Relaxed structures: TiIr2Cu

In TiIr2Cu, one Cu atom in 8 was replaced by Ni, Zn or Pd. All runs used one cell of 32 atoms, in which the atoms and the lattice relaxed.

TiIr2Cu (P4/mmm), relaxed in BEEF-vdW (VASP):
{"group": "P4/mmm", "cell": {"a": 3.953, "c": 3.618}, "sites": [["Cu", "1c", 0.5, 0.5, 0], ["Ir", "2e", 0, 0.5, 0.5], ["Ti", "1a", 0, 0, 0]]}

TiIr2Cu (P4/mmm), relaxed in r2SCAN+rVV10 (our DFT code):
{"group": "P4/mmm", "cell": {"a": 3.903, "c": 3.562}, "sites": [["Cu", "1c", 0.5, 0.5, 0], ["Ir", "2e", 0, 0.5, 0.5], ["Ti", "1a", 0, 0, 0]]}

TiIr2Cu (P4/mmm), relaxed in HSE06 (our DFT code):
{"group": "P4/mmm", "cell": {"a": 3.925, "c": 3.534}, "sites": [["Cu", "1c", 0.5, 0.5, 0], ["Ir", "2e", 0, 0.5, 0.5], ["Ti", "1a", 0, 0, 0]]}

Ni substituting for Cu in TiIr2Cu (P4/mmm), 1 in 8, relaxed in r2SCAN (our DFT code):
{"group": "I4/mmm", "cell": {"a": 7.813, "c": 14.317}, "sites": [["Cu", "2b", 0, 0, 0.5], ["Cu", "4c", 0, 0.5, 0], ["Cu", "4d", 0, 0.5, 0.25], ["Cu", "4e", 0, 0, 0.2508], ["Ir", "16n", 0, 0.2489, 0.1245], ["Ir", "16n", 0, 0.2506, 0.3753], ["Ni", "2a", 0, 0, 0], ["Ti", "8f", 0.25, 0.25, 0.25], ["Ti", "8h", 0.2485, 0.2485, 0]]}

Ni substituting for Cu in TiIr2Cu (P4/mmm), 1 in 8, relaxed in PBEsol (our DFT code):
{"group": "I4/mmm", "cell": {"a": 7.748, "c": 14.357}, "sites": [["Cu", "2a", 0, 0, 0], ["Cu", "4c", 0, 0.5, 0], ["Cu", "4d", 0, 0.5, 0.25], ["Cu", "4e", 0, 0, 0.2493], ["Ir", "16n", 0, 0.249, 0.3754], ["Ir", "16n", 0, 0.2505, 0.1248], ["Ni", "2b", 0, 0, 0.5], ["Ti", "8f", 0.25, 0.25, 0.25], ["Ti", "8h", 0.2483, 0.2483, 0.5]]}

Ni substituting for Cu in TiIr2Cu (P4/mmm), 1 in 8, relaxed in BEEF-vdW (VASP):
{"group": "I4/mmm", "cell": {"a": 7.886, "c": 14.499}, "sites": [["Cu", "2b", 0, 0, 0.5], ["Cu", "4c", 0, 0.5, 0], ["Cu", "4d", 0, 0.5, 0.25], ["Cu", "4e", 0, 0, 0.2508], ["Ir", "16n", 0, 0.2488, 0.1245], ["Ir", "16n", 0, 0.2506, 0.3753], ["Ni", "2a", 0, 0, 0], ["Ti", "8f", 0.25, 0.25, 0.25], ["Ti", "8h", 0.2483, 0.2483, 0]]}

Ni substituting for Cu in TiIr2Cu (P4/mmm), 1 in 8, relaxed in r2SCAN+rVV10 (our DFT code):
{"group": "I4/mmm", "cell": {"a": 7.788, "c": 14.273}, "sites": [["Cu", "2a", 0, 0, 0], ["Cu", "4c", 0, 0.5, 0], ["Cu", "4d", 0, 0.5, 0.25], ["Cu", "4e", 0, 0, 0.2492], ["Ir", "16n", 0, 0.2489, 0.3755], ["Ir", "16n", 0, 0.2506, 0.1247], ["Ni", "2b", 0, 0, 0.5], ["Ti", "8f", 0.25, 0.25, 0.25], ["Ti", "8h", 0.2485, 0.2485, 0.5]]}

Ni substituting for Cu in TiIr2Cu (P4/mmm), 1 in 8, relaxed in HSE06 (our DFT code):
{"group": "I4/mmm", "cell": {"a": 7.828, "c": 14.169}, "sites": [["Cu", "2b", 0, 0, 0.5], ["Cu", "4c", 0, 0.5, 0], ["Cu", "4d", 0, 0.5, 0.25], ["Cu", "4e", 0, 0, 0.2512], ["Ir", "16n", 0, 0.2483, 0.1244], ["Ir", "16n", 0, 0.2511, 0.3755], ["Ni", "2a", 0, 0, 0], ["Ti", "8f", 0.25, 0.25, 0.25], ["Ti", "8h", 0.2489, 0.2489, 0]]}

Zn substituting for Cu in TiIr2Cu (P4/mmm), 1 in 8, relaxed in r2SCAN (our DFT code):
{"group": "I4/mmm", "cell": {"a": 7.865, "c": 14.216}, "sites": [["Cu", "2a", 0, 0, 0], ["Cu", "4c", 0, 0.5, 0], ["Cu", "4d", 0, 0.5, 0.25], ["Cu", "4e", 0, 0, 0.251], ["Ir", "16n", 0, 0.2494, 0.1255], ["Ir", "16n", 0, 0.2515, 0.3752], ["Ti", "8f", 0.25, 0.25, 0.25], ["Ti", "8h", 0.2472, 0.2472, 0], ["Zn", "2b", 0, 0, 0.5]]}

Zn substituting for Cu in TiIr2Cu (P4/mmm), 1 in 8, relaxed in PBEsol (our DFT code):
{"group": "I4/mmm", "cell": {"a": 7.797, "c": 14.266}, "sites": [["Cu", "2b", 0, 0, 0.5], ["Cu", "4c", 0, 0.5, 0], ["Cu", "4d", 0, 0.5, 0.25], ["Cu", "4e", 0, 0, 0.2491], ["Ir", "16n", 0, 0.2494, 0.3745], ["Ir", "16n", 0, 0.2515, 0.1249], ["Ti", "8f", 0.25, 0.25, 0.25], ["Ti", "8h", 0.2471, 0.2471, 0.5], ["Zn", "2a", 0, 0, 0]]}

Zn substituting for Cu in TiIr2Cu (P4/mmm), 1 in 8, relaxed in BEEF-vdW (VASP):
{"group": "I4/mmm", "cell": {"a": 7.941, "c": 14.392}, "sites": [["Cu", "2a", 0, 0, 0], ["Cu", "4c", 0, 0.5, 0], ["Cu", "4d", 0, 0.5, 0.25], ["Cu", "4e", 0, 0, 0.2512], ["Ir", "16n", 0, 0.2493, 0.1256], ["Ir", "16n", 0, 0.2516, 0.3753], ["Ti", "8f", 0.25, 0.25, 0.25], ["Ti", "8h", 0.2469, 0.2469, 0], ["Zn", "2b", 0, 0, 0.5]]}

Zn substituting for Cu in TiIr2Cu (P4/mmm), 1 in 8, relaxed in r2SCAN+rVV10 (our DFT code):
{"group": "I4/mmm", "cell": {"a": 7.84, "c": 14.172}, "sites": [["Cu", "2a", 0, 0, 0], ["Cu", "4c", 0, 0.5, 0], ["Cu", "4d", 0, 0.5, 0.25], ["Cu", "4e", 0, 0, 0.251], ["Ir", "16n", 0, 0.2493, 0.1255], ["Ir", "16n", 0, 0.2515, 0.3752], ["Ti", "8f", 0.25, 0.25, 0.25], ["Ti", "8h", 0.2472, 0.2472, 0], ["Zn", "2b", 0, 0, 0.5]]}

Zn substituting for Cu in TiIr2Cu (P4/mmm), 1 in 8, relaxed in HSE06 (our DFT code):
{"group": "I4/mmm", "cell": {"a": 7.899, "c": 14.011}, "sites": [["Cu", "2a", 0, 0, 0], ["Cu", "4c", 0, 0.5, 0], ["Cu", "4d", 0, 0.5, 0.25], ["Cu", "4e", 0, 0, 0.2518], ["Ir", "16n", 0, 0.2489, 0.1259], ["Ir", "16n", 0, 0.252, 0.3758], ["Ti", "8f", 0.25, 0.25, 0.25], ["Ti", "8h", 0.2467, 0.2467, 0], ["Zn", "2b", 0, 0, 0.5]]}

Pd substituting for Cu in TiIr2Cu (P4/mmm), 1 in 8, relaxed in r2SCAN (our DFT code):
{"group": "I4/mmm", "cell": {"a": 7.821, "c": 14.423}, "sites": [["Cu", "2a", 0, 0, 0], ["Cu", "4c", 0, 0.5, 0], ["Cu", "4d", 0, 0.5, 0.25], ["Cu", "4e", 0, 0, 0.2489], ["Ir", "16n", 0, 0.2505, 0.1247], ["Ir", "16n", 0, 0.2518, 0.373], ["Pd", "2b", 0, 0, 0.5], ["Ti", "8f", 0.25, 0.25, 0.25], ["Ti", "8h", 0.2499, 0.2499, 0]]}

Pd substituting for Cu in TiIr2Cu (P4/mmm), 1 in 8, relaxed in PBEsol (our DFT code):
{"group": "I4/mmm", "cell": {"a": 7.758, "c": 14.451}, "sites": [["Cu", "2a", 0, 0, 0], ["Cu", "4c", 0, 0.5, 0], ["Cu", "4d", 0, 0.5, 0.25], ["Cu", "4e", 0, 0, 0.2491], ["Ir", "16n", 0, 0.2504, 0.1248], ["Ir", "16n", 0, 0.2518, 0.3732], ["Pd", "2b", 0, 0, 0.5], ["Ti", "8f", 0.25, 0.25, 0.25], ["Ti", "8h", 0.2498, 0.2498, 0]]}

Pd substituting for Cu in TiIr2Cu (P4/mmm), 1 in 8, relaxed in BEEF-vdW (VASP):
{"group": "I4/mmm", "cell": {"a": 7.896, "c": 14.599}, "sites": [["Cu", "2b", 0, 0, 0.5], ["Cu", "4c", 0, 0.5, 0], ["Cu", "4d", 0, 0.5, 0.25], ["Cu", "4e", 0, 0, 0.251], ["Ir", "16n", 0, 0.2505, 0.3753], ["Ir", "16n", 0, 0.2518, 0.1269], ["Pd", "2a", 0, 0, 0], ["Ti", "8f", 0.25, 0.25, 0.25], ["Ti", "8h", 0.2499, 0.2499, 0.5]]}

Pd substituting for Cu in TiIr2Cu (P4/mmm), 1 in 8, relaxed in r2SCAN+rVV10 (our DFT code):
{"group": "I4/mmm", "cell": {"a": 7.797, "c": 14.377}, "sites": [["Cu", "2a", 0, 0, 0], ["Cu", "4c", 0, 0.5, 0], ["Cu", "4d", 0, 0.5, 0.25], ["Cu", "4e", 0, 0, 0.2489], ["Ir", "16n", 0, 0.2505, 0.1247], ["Ir", "16n", 0, 0.2518, 0.3731], ["Pd", "2b", 0, 0, 0.5], ["Ti", "8f", 0.25, 0.25, 0.25], ["Ti", "8h", 0.2498, 0.2498, 0]]}

Pd substituting for Cu in TiIr2Cu (P4/mmm), 1 in 8, relaxed in HSE06 (our DFT code):
{"group": "I4/mmm", "cell": {"a": 7.835, "c": 14.274}, "sites": [["Cu", "2a", 0, 0, 0], ["Cu", "4c", 0, 0.5, 0], ["Cu", "4d", 0, 0.5, 0.25], ["Cu", "4e", 0, 0, 0.2484], ["Ir", "16n", 0, 0.2511, 0.1244], ["Ir", "16n", 0, 0.2511, 0.3731], ["Pd", "2b", 0, 0, 0.5], ["Ti", "8f", 0.25, 0.25, 0.25], ["Ti", "8h", 0.2495, 0.2495, 0]]}
